Relaxed structures: TaNb7AsP7

One point defect at a time was put into TaNb7AsP7: As-on-P antisite (site 3 of 5); As-on-Nb antisite (site 3 of 5); Nb vacancy (site 5 of 5). The perfect cell has 32 atoms. Its lattice was held, and the atoms relaxed.

A neutral As-on-P antisite (site 3 of 5) in TaNb7AsP7 (P2), 32-atom cell, relaxed in r2SCAN:
32
Lattice="4.737 0 -4.7354 4.7474 0 4.7458 0 -11.4875 0" pbc="T T T"
As 3.555 -4.817 -3.554
Nb 3.579 -11.453 -3.531
Nb 4.737 -8.608 -2.367
P 2.366 -7.664 -2.365
Nb 7.107 -2.913 -2.359
P 4.739 -1.932 -2.366
Nb 5.901 -11.452 -1.2
P 3.546 -10.517 -1.177
P 8.287 -10.516 -1.168
P 1.18 -4.804 -1.18
P 5.923 -4.828 -1.175
Nb 3.55 -5.771 -1.146
Nb 2.369 -8.611 0.001
Nb 7.115 -8.605 0.01
P 0.002 -7.664 -0.002
P 4.74 -7.681 0.007
Ta 4.746 -2.909 0.001
As 2.381 -1.895 0.012
As 7.114 -1.905 0.009
Nb 3.585 -11.445 1.211
P 1.196 -10.516 1.181
P 5.941 -10.516 1.185
Nb 1.226 -5.771 1.185
Nb 5.894 -5.771 1.197
P 3.561 -4.8 1.186
Nb 4.746 -8.613 2.377
P 2.376 -7.681 2.371
Nb 7.095 -2.883 2.396
P 4.738 -1.923 2.368
Nb 5.906 -11.451 3.541
Nb 3.561 -5.771 3.521
Ta 4.766 -2.875 4.724

A neutral As-on-P antisite (site 3 of 5) in TaNb7AsP7 (P2), 32-atom cell, relaxed in PBEsol:
32
Lattice="4.7103 0 -4.7089 4.7228 0 4.7213 0 -11.3255 0" pbc="T T T"
Nb 3.56 -11.287 -3.509
As 3.534 -4.756 -3.533
Nb 4.711 -8.482 -2.354
P 2.352 -7.56 -2.352
P 4.712 -1.906 -2.353
Nb 7.067 -2.868 -2.344
Nb 5.867 -11.285 -1.194
P 3.525 -10.371 -1.168
P 8.24 -10.371 -1.158
P 5.892 -4.767 -1.169
P 1.175 -4.744 -1.175
Nb 3.53 -5.688 -1.138
Nb 2.357 -8.486 0.001
Nb 7.077 -8.48 0.012
P 0.003 -7.56 -0.003
P 4.715 -7.578 0.008
Ta 4.721 -2.864 0.001
As 2.368 -1.867 0.013
As 7.076 -1.877 0.011
Nb 3.567 -11.278 1.207
P 1.191 -10.371 1.174
P 5.911 -10.371 1.179
Nb 1.22 -5.688 1.178
Nb 5.861 -5.688 1.192
P 3.541 -4.736 1.182
Nb 4.721 -8.488 2.366
P 2.364 -7.579 2.359
Nb 7.057 -2.838 2.385
P 4.712 -1.897 2.355
Nb 5.873 -11.284 3.521
Nb 3.543 -5.688 3.502
Ta 4.742 -2.832 4.699

A neutral As-on-Nb antisite (site 3 of 5) in TaNb7AsP7 (P2), 32-atom cell, relaxed in r2SCAN:
32
Lattice="4.737 0 -4.7354 4.7474 0 4.7458 0 -11.4875 0" pbc="T T T"
P 3.556 -4.856 -3.554
As 3.554 -10.91 -3.468
Nb 4.748 -8.619 -2.356
Nb 7.102 -2.937 -2.338
P 4.769 -1.989 -2.345
Nb 3.561 -5.772 -1.177
P 1.185 -4.85 -1.183
P 5.931 -4.836 -1.17
Nb 5.886 -0.018 -1.227
P 3.55 -10.494 -1.077
Nb 2.37 -8.592 0.006
Nb 7.111 -8.632 0.005
P 4.744 -7.667 0.006
P 9.478 -7.662 0.013
Ta 9.479 -2.985 0.009
Ta 4.773 -2.929 -0.011
As 2.34 -1.956 -0.031
As 7.135 -1.862 0.02
P 1.275 -10.513 1.162
P 5.827 -10.507 1.15
Nb 1.196 -5.771 1.193
Nb 5.929 -5.773 1.193
P 3.564 -4.805 1.183
Nb 3.574 -0.022 1.206
Nb 4.738 -8.603 2.371
P 2.376 -7.67 2.374
P 7.118 -7.662 2.373
Nb 7.113 -2.979 2.373
P 4.784 -1.975 2.411
Nb 5.897 -11.45 3.513
P 3.536 -10.523 3.468
Nb 3.561 -5.771 3.554

A neutral As-on-Nb antisite (site 3 of 5) in TaNb7AsP7 (P2), 32-atom cell, relaxed in PBEsol:
32
Lattice="4.7103 0 -4.7089 4.7228 0 4.7213 0 -11.3255 0" pbc="T T T"
As 3.571 -10.811 -3.478
P 3.533 -4.792 -3.532
Nb 4.721 -8.496 -2.344
Nb 7.059 -2.881 -2.32
P 4.725 -1.941 -2.343
Nb 3.541 -5.689 -1.168
P 1.178 -4.791 -1.176
P 5.897 -4.768 -1.163
Nb 5.851 -0.001 -1.215
P 3.524 -10.359 -1.075
Nb 2.358 -8.466 0.003
Nb 7.072 -8.508 0.005
P 4.718 -7.566 0.007
P 9.425 -7.558 0.017
Ta 4.747 -2.875 -0.009
Ta 9.428 -2.934 0.008
As 2.33 -1.93 -0.025
As 7.103 -1.813 0.035
P 1.278 -10.363 1.165
P 5.808 -10.372 1.151
Nb 1.189 -5.687 1.188
Nb 5.894 -5.69 1.187
P 3.541 -4.736 1.18
Nb 3.558 -0.017 1.201
Nb 4.715 -8.479 2.359
P 2.363 -7.566 2.361
P 7.083 -7.56 2.359
Nb 7.07 -2.931 2.364
P 4.752 -1.951 2.395
Nb 5.862 -11.29 3.504
P 3.508 -10.375 3.453
Nb 3.539 -5.688 3.536

A neutral Nb vacancy (site 5 of 5) in TaNb7AsP7 (P2), 32-atom cell, relaxed in r2SCAN:
31
Lattice="4.737 0 -4.7354 4.7474 0 4.7458 0 -11.4875 0" pbc="T T T"
Nb 3.591 -11.463 -3.518
P 3.583 -4.825 -3.528
Nb 7.109 -2.925 -2.355
P 4.74 -1.948 -2.365
P 7.121 -7.665 -2.341
Nb 5.888 -11.463 -1.213
P 3.526 -10.473 -1.156
Nb 3.522 -5.776 -1.151
Nb 8.282 -5.755 -1.164
P 5.896 -4.825 -1.202
P 8.259 -10.522 -1.142
Nb 2.371 -8.583 0.003
Nb 7.113 -8.568 0.008
P 4.764 -7.665 0.015
P 9.463 -7.665 0.001
Ta 4.749 -2.92 0.003
Ta 9.478 -2.92 0.012
As 2.371 -1.927 0.003
As 7.113 -1.906 0.008
Nb 3.563 -11.461 1.189
P 1.216 -10.473 1.161
P 5.967 -10.522 1.158
Nb 1.22 -5.776 1.156
Nb 5.945 -5.755 1.18
P 3.571 -4.806 1.196
Nb 4.745 -8.596 2.376
P 7.105 -7.665 2.357
Nb 7.117 -2.925 2.371
P 4.745 -1.923 2.376
Nb 5.927 -11.461 3.562
P 5.918 -4.806 3.555

A neutral Nb vacancy (site 5 of 5) in TaNb7AsP7 (P2), 32-atom cell, relaxed in PBEsol:
31
Lattice="4.7103 0 -4.7089 4.7228 0 4.7213 0 -11.3255 0" pbc="T T T"
Nb 3.571 -11.292 -3.497
P 3.561 -4.763 -3.508
P 4.713 -1.919 -2.351
P 7.06 -7.574 -2.327
Nb 7.073 -2.88 -2.342
Nb 5.856 -11.292 -1.206
P 3.519 -10.302 -1.161
Nb 3.51 -5.691 -1.151
Nb 8.235 -5.678 -1.154
P 5.866 -4.763 -1.195
P 8.219 -10.379 -1.14
Nb 2.358 -8.457 0.003
Nb 7.075 -8.456 0.009
P 4.738 -7.574 -0.007
P 9.412 -7.574 0.025
Ta 4.722 -2.876 0.007
Ta 9.428 -2.876 0.012
As 2.358 -1.894 0.003
As 7.075 -1.874 0.009
Nb 3.543 -11.286 1.183
P 5.93 -10.379 1.158
P 1.198 -10.302 1.167
Nb 1.207 -5.691 1.157
Nb 5.914 -5.678 1.173
P 3.553 -4.751 1.193
P 7.09 -7.574 2.346
Nb 4.72 -8.473 2.364
Nb 7.077 -2.88 2.361
P 4.72 -1.891 2.364
Nb 5.896 -11.286 3.544
P 5.887 -4.751 3.534
